Relaxed structures: Mo3Ir

In Mo3Ir, one Mo atom in 24 was replaced by Ti or Cd. All runs used one cell of 32 atoms, in which the atoms and the lattice relaxed.

Mo3Ir (Pm-3n), relaxed in r2SCAN+D3(BJ):
{"group": "Pm-3n", "cell": {"a": 4.947}, "sites": [["Ir", "2a", 0, 0, 0], ["Mo", "6d", 0, 0.25, 0.5]]}

Mo3Ir (Pm-3n), relaxed in HISS:
{"group": "Pm-3n", "cell": {"a": 4.928}, "sites": [["Ir", "2a", 0, 0, 0], ["Mo", "6d", 0, 0.25, 0.5]]}

Ti substituting for Mo in Mo3Ir (Pm-3n), 1 in 24, relaxed in r2SCAN:
{"group": "I-4m2", "cell": {"a": 9.94, "c": 9.922}, "sites": [["Ir", "8i", 0, 0.2441, 0.8781], ["Ir", "8i", 0, 0.2457, 0.3748], ["Mo", "2b", 0, 0, 0.5], ["Mo", "2c", 0, 0.5, 0.25], ["Mo", "2d", 0, 0.5, 0.75], ["Mo", "4e", 0, 0, 0.2496], ["Mo", "4f", 0, 0.5, 0.5005], ["Mo", "16j", 0.1245, 0.2534, 0.6256], ["Mo", "16j", 0.1249, 0.2537, 0.125], ["Ti", "2a", 0, 0, 0]]}

Ti substituting for Mo in Mo3Ir (Pm-3n), 1 in 24, relaxed in PBEsol:
{"group": "I-4m2", "cell": {"a": 9.887, "c": 9.865}, "sites": [["Ir", "8i", 0, 0.2457, 0.8782], ["Ir", "8i", 0, 0.2473, 0.375], ["Mo", "2b", 0, 0, 0.5], ["Mo", "2c", 0, 0.5, 0.25], ["Mo", "2d", 0, 0.5, 0.75], ["Mo", "4e", 0, 0, 0.2492], ["Mo", "4f", 0, 0.5, 0.5005], ["Mo", "16j", 0.1246, 0.252, 0.6257], ["Mo", "16j", 0.1249, 0.2527, 0.1251], ["Ti", "2a", 0, 0, 0]]}

Ti substituting for Mo in Mo3Ir (Pm-3n), 1 in 24, relaxed in r2SCAN+D3(BJ):
{"group": "I-4m2", "cell": {"a": 9.901, "c": 9.881}, "sites": [["Ir", "8i", 0, 0.2446, 0.8782], ["Ir", "8i", 0, 0.2461, 0.3748], ["Mo", "2b", 0, 0, 0.5], ["Mo", "2c", 0, 0.5, 0.25], ["Mo", "2d", 0, 0.5, 0.75], ["Mo", "4e", 0, 0, 0.2495], ["Mo", "4f", 0, 0.5, 0.5004], ["Mo", "16j", 0.1246, 0.2531, 0.6256], ["Mo", "16j", 0.1249, 0.2533, 0.1251], ["Ti", "2a", 0, 0, 0]]}

Ti substituting for Mo in Mo3Ir (Pm-3n), 1 in 24, relaxed in HSE06:
{"group": "I-4m2", "cell": {"a": 9.897, "c": 9.861}, "sites": [["Ir", "8i", 0, 0.2404, 0.8774], ["Ir", "8i", 0, 0.2407, 0.3738], ["Mo", "2b", 0, 0, 0.5], ["Mo", "2c", 0, 0.5, 0.25], ["Mo", "2d", 0, 0.5, 0.75], ["Mo", "4e", 0, 0, 0.2497], ["Mo", "4f", 0, 0.5, 0.5004], ["Mo", "16j", 0.1243, 0.2568, 0.6252], ["Mo", "16j", 0.125, 0.2571, 0.1243], ["Ti", "2a", 0, 0, 0]]}

Ti substituting for Mo in Mo3Ir (Pm-3n), 1 in 24, relaxed in HISS:
{"group": "I-4m2", "cell": {"a": 9.87, "c": 9.831}, "sites": [["Ir", "8i", 0, 0.242, 0.8779], ["Ir", "8i", 0, 0.2427, 0.3743], ["Mo", "2b", 0, 0, 0.5], ["Mo", "2c", 0, 0.5, 0.25], ["Mo", "2d", 0, 0.5, 0.75], ["Mo", "4e", 0, 0, 0.2499], ["Mo", "4f", 0, 0.5, 0.5002], ["Mo", "16j", 0.1247, 0.2557, 0.6257], ["Mo", "16j", 0.1252, 0.2557, 0.1242], ["Ti", "2a", 0, 0, 0]]}

Cd substituting for Mo in Mo3Ir (Pm-3n), 1 in 24, relaxed in r2SCAN:
{"group": "I-4m2", "cell": {"a": 9.942, "c": 9.992}, "sites": [["Cd", "2a", 0, 0, 0], ["Ir", "8i", 0, 0.2586, 0.8794], ["Ir", "8i", 0, 0.2617, 0.3754], ["Mo", "2b", 0, 0, 0.5], ["Mo", "2c", 0, 0.5, 0.25], ["Mo", "2d", 0, 0.5, 0.75], ["Mo", "4e", 0, 0, 0.263], ["Mo", "4f", 0, 0.5, 0.501], ["Mo", "16j", 0.1245, 0.2432, 0.626], ["Mo", "16j", 0.1249, 0.2448, 0.1255]]}

Cd substituting for Mo in Mo3Ir (Pm-3n), 1 in 24, relaxed in PBEsol:
{"group": "I-4m2", "cell": {"a": 9.887, "c": 9.936}, "sites": [["Cd", "2a", 0, 0, 0], ["Ir", "8i", 0, 0.257, 0.8786], ["Ir", "8i", 0, 0.2591, 0.3754], ["Mo", "2b", 0, 0, 0.5], ["Mo", "2c", 0, 0.5, 0.25], ["Mo", "2d", 0, 0.5, 0.75], ["Mo", "4e", 0, 0, 0.2622], ["Mo", "4f", 0, 0.5, 0.501], ["Mo", "16j", 0.1246, 0.2446, 0.6261], ["Mo", "16j", 0.125, 0.2463, 0.1249]]}

Cd substituting for Mo in Mo3Ir (Pm-3n), 1 in 24, relaxed in r2SCAN+D3(BJ):
{"group": "I-4m2", "cell": {"a": 9.903, "c": 9.952}, "sites": [["Cd", "2a", 0, 0, 0], ["Ir", "8i", 0, 0.2579, 0.8792], ["Ir", "8i", 0, 0.2609, 0.3754], ["Mo", "2b", 0, 0, 0.5], ["Mo", "2c", 0, 0.5, 0.25], ["Mo", "2d", 0, 0.5, 0.75], ["Mo", "4e", 0, 0, 0.2627], ["Mo", "4f", 0, 0.5, 0.501], ["Mo", "16j", 0.1246, 0.2437, 0.626], ["Mo", "16j", 0.1249, 0.2451, 0.1254]]}

Cd substituting for Mo in Mo3Ir (Pm-3n), 1 in 24, relaxed in HSE06:
{"group": "I-4m2", "cell": {"a": 9.906, "c": 9.933}, "sites": [["Cd", "2a", 0, 0, 0], ["Ir", "8i", 0, 0.2615, 0.8798], ["Ir", "8i", 0, 0.2655, 0.375], ["Mo", "2b", 0, 0, 0.5], ["Mo", "2c", 0, 0.5, 0.25], ["Mo", "2d", 0, 0.5, 0.75], ["Mo", "4e", 0, 0, 0.2643], ["Mo", "4f", 0, 0.5, 0.5007], ["Mo", "16j", 0.1248, 0.2428, 0.1261], ["Mo", "16j", 0.1249, 0.2409, 0.6256]]}

Cd substituting for Mo in Mo3Ir (Pm-3n), 1 in 24, relaxed in HISS:
{"group": "I-4m2", "cell": {"a": 9.879, "c": 9.89}, "sites": [["Cd", "2a", 0, 0, 0], ["Ir", "8i", 0, 0.2617, 0.8805], ["Ir", "8i", 0, 0.265, 0.3752], ["Mo", "2b", 0, 0, 0.5], ["Mo", "2c", 0, 0.5, 0.25], ["Mo", "2d", 0, 0.5, 0.75], ["Mo", "4e", 0, 0, 0.2646], ["Mo", "4f", 0, 0.5, 0.5004], ["Mo", "16j", 0.125, 0.2427, 0.1264], ["Mo", "16j", 0.1253, 0.241, 0.6252]]}
